Monoclinic YLuBiSbO8 from first principles

YLuBiSbO8 was modelled from LuBiO4 (C2/c) by making a 1 + 1 superlattice of Lu and Y (001) planes (on the ordered crystal's own axes), then replacing 50% of the Bi by Sb in an ordered pattern.

The geometry is from HSE06 (our DFT code, 420 eV cutoff) under symmetry constraints. Values from r2SCAN (our DFT code) and the machine-learned potential SevenNet-0 follow a separate relaxation.

Computing times, on virtual CPUs of a shared AMD EPYC server
Method | k-points | One run
HSE06 (our DFT code) | 4×4×4 | 91 s on 2 CPUs
r2SCAN (our DFT code) | 5×5×5 | 2 min on 1 CPU
mBJ (VASP) | 5×5×5 | not given
TASK (VASP) | 5×5×5 | not given
B1WC (VASP) | 3×3×3 | not given
SevenNet-0 | n/a | under 1 s on 1 CPU
One run is the wall time to compute the 12-atom cell from scratch, at fixed geometry with those k-points, plus any analysis of its bands, orbitals and charges, which differs between methods. Semilocal runs correct the energies, forces and stresses of HSE06 (our DFT code) for a coarse k-mesh, and a single run's time leaves them out.

Spin-orbit coupling is left out of the properties listed below, though the crystal holds Bi and Sb.

The crystal is monoclinic (C2). Its primitive cell in extended XYZ format, in Å:
12
Lattice="1.8384 2.8066 3.8495 2.0171 3.0794 -3.9449 -2.6621 5.9495 -0.0477" pbc="T T T"
O 0.515 5.069 2.504
O 0.605 6.7 -2.691
O 0.333 4.792 -0.674
O 0.891 7.137 0.575
O 0.074 9.462 -0.973
O 1.179 2.366 0.908
O -1.853 6.521 -1.143
O 3.077 5.263 0.922
Y -0.942 5.826 0.915
Lu 2.106 6.029 -1.058
Sb 0.619 9.008 0.867
Bi 0.556 2.839 -1.01

At 0 K, PBEsol in our DFT code finds no imaginary vibration at the zone centre. Its HSE06 energy of mixing from YLuBi2O8 and YLuSb2O8 in the C2 structure is +7 meV/atom.

Property | HSE06 | r2SCAN | SevenNet-0
Band gap (eV) | 2.90 | 1.60 | n/a
Formation energy (eV/atom) | −2.197 | −2.378 | −2.215
Volume per atom (Å³) | 12.53 | 12.58 | 13.03
Bulk modulus (GPa) | 151 | 153 | 130

In HSE06 the gap is indirect. Local-orbital PBEsol in the program SIESTA disagrees on the band gap, giving 0.60 eV.